Monoclinic Au3Ni4 from first principles

This crystal was modelled from Rh3Ni4 (C2/m) by replacing Rh by Au.

Method
We optimised the atoms and lattice with plane-wave r2SCAN in VASP, keeping the symmetry. We then ran mBEEF (VASP) on the result. For comparison we relaxed it with PBEsol (VASP) and the machine-learned potential PET-OMat-S.

Computing times, on virtual CPUs of a shared Intel Xeon server
Method | k-points | One run
r2SCAN (VASP) | 11×11×6 | not given
r2SCAN (GPAW) | 11×11×6 | 44 min on 8 CPUs
PBEsol (VASP) | 11×11×6 | not given
mBEEF (VASP) | 11×11×6 | not given
LAK (VASP) | 11×11×6 | not given
PET-OMat-S | n/a | under 1 s on 1 CPU
PBEsol+DMFT (w2dynamics) | 10×10×6 | not given
One run is the wall time to compute the 7-atom cell from scratch, at fixed geometry with those k-points, plus any analysis of its bands, orbitals and charges, which differs between methods. DMFT's k-points and times are for primitive cells, which can have fewer atoms, and one run covers its bands and all the iterations of its loop.

r2SCAN tends to overstate a metal's moments. mBEEF is a meta-GGA that was fitted to molecules, solids and adsorption together. The density of states is a broadened average over interpolated bands, and can be 20% or more from the value at the Fermi level itself. Bulk Au3Ni4 was computed with parallel spins. At its relaxed geometry under PBEsol, the lower of two antiparallel starts ends within 15 meV per magnetic atom, so the true order is left open. That test may not hold for r2SCAN, which finds much larger moments.

Properties
Formation energy (eV/atom): r2SCAN gives 0.118, PBEsol gives 0.096, PET-OMat-S gives 0.098
Spin moment per atom (μB): r2SCAN gives 0.37, PBEsol gives 0.22, mBEEF gives 0.47
Volume per atom (Å³): r2SCAN gives 13.64, PBEsol gives 13.25, PET-OMat-S gives 13.84
Bulk modulus (GPa): PET-OMat-S gives 168
Density of states at E_F (states/eV per atom): r2SCAN gives 0.99, PBEsol gives 1.53, mBEEF gives 0.76

It has no band gap in r2SCAN, and the states at the Fermi level are mainly Ni d. Dynamical mean-field theory (PBEsol+DMFT in w2dynamics; U = 8.5 eV and J = 0.93 eV on Ni d) describes the paramagnet at 600 K. Such results depend on U and J. The paramagnet is a Fermi liquid. It has a mass enhancement of 2.9 and no large unscreened d moment.

Stability
At 0 K, PET-OMat-S finds no imaginary vibration in a supercell of 56 atoms. In r2SCAN it is unstable against its elements.

Structure
data_Au3Ni4
_symmetry_space_group_name_H-M 'C2/m'
_symmetry_Int_Tables_number 12
_cell_length_a 8.187
_cell_length_b 3.888
_cell_length_c 6.129
_cell_angle_alpha 90
_cell_angle_beta 101.85
_cell_angle_gamma 90
loop_
_atom_site_label
_atom_site_fract_x
_atom_site_fract_y
_atom_site_fract_z
Ni1 0.1474 0 0.4435
Ni2 0.7116 0 0.1605
Au1 0 0 0
Au2 0.4175 0 0.283